Computed properties of Mo2RhPt (Pmmm)

The starting structure is a calculated one from the Alexandria database (agm003180281).

How was it computed?
Our DFT code relaxed the cell in r2SCAN, with our DFT code's soft PAW datasets, plane waves to 500 eV, Gaussian smearing of 0.1 eV. A copy was also relaxed with PBEsol (our DFT code).

Computing times, on virtual CPUs of a shared AMD EPYC server
Method | k-points | One run
r2SCAN (our DFT code) | 14×9×7 | 34 s on 1 CPU
PBEsol (our DFT code) | 14×9×7 | 23 s on 1 CPU
MS-PBEl (VASP) | 14×9×7 | not given
rSCAN (GPAW) | 14×9×7 | not given
HSE06 (our DFT code) | 11×7×6 | 62 s on 2 CPUs
HISS (our DFT code) | 11×7×6 | 56 s on 2 CPUs
PBEsol+DMFT (w2dynamics) | 16×10×8 | not given
One run is the wall time to compute the 4-atom cell from scratch, at fixed geometry with those k-points, plus any analysis of its bands, orbitals and charges, which differs between methods. DMFT's k-points and times are for primitive cells, which can have fewer atoms, and one run covers its bands and all the iterations of its loop.

The plasma energy is the unscreened one, from the bands' slopes on the Fermi surface, which was sampled on a fine grid of its own, and not on the k-mesh. It is not the plasmon's energy, which is shifted by transitions between bands. Among metals that have been measured, Drude fits to optical data mostly come within 10% of such values for simple and noble metals. They are up to about 40% lower for transition metals and their compounds, and lower still for strongly correlated ones. The mean over directions is a root mean square. Spin-orbit coupling can matter with Pt: in tests on metals with 5d elements, it lowered the plasma energy by 5% typically and 17% at most. The resistivity is only the part that phonons cause in a perfect, ordered crystal, by the Boltzmann equation with harmonic phonons and no thermal expansion. In tests, half of 74 compounds measured 1.1 to 2 times r2SCAN's value, or 1.2 to 2.1 times PBEsol's, in part from their defects. A quarter measured more, carbides often several times as much, and a few about a third less than was computed. Spin-orbit coupling is left out, and can matter with Pt: in tests with Ta, W, Re, Ir and Pt, leaving it out put the resistivity 4 to 36% low. The mean over directions is the inverse of the mean conductivity, and is near a polycrystal's value.

Where are the atoms?
The crystal is orthorhombic (Pmmm). Its primitive cell in fractional coordinates:
a, b, c = 2.713, 4.019, 5.436 Å; α, β, γ = 90°, 90°, 90°
Mo 0 0 0.2406
Mo 0 0 0.7594
Rh 0.5 0.5 0
Pt 0.5 0.5 0.5

What is known of its stability?
At 0 K, r2SCAN finds no imaginary vibration in a supercell of 120 atoms.

What does the calculation predict?
Property | r2SCAN | PBEsol
Formation energy (eV/atom) | −0.256 | −0.272
Volume per atom (Å³) | 14.82 | 14.57
Resistivity from phonons at 300 K (mean over directions), in μΩ cm | 18.7 | 16.4
Drude plasma energy (mean over directions), in eV | 6.16 | 6.18

It has no band gap in r2SCAN. It has none in HSE06 or HISS either. Dynamical mean-field theory (PBEsol+DMFT in w2dynamics; U = 3.2 eV and J = 0.53 eV on Mo d; U = 4.5 eV and J = 0.67 eV on Rh d) describes the paramagnet at 600 K. Such results depend on U and J. The paramagnet is a Fermi liquid. It has a mass enhancement of 1.1 and no large unscreened d moment.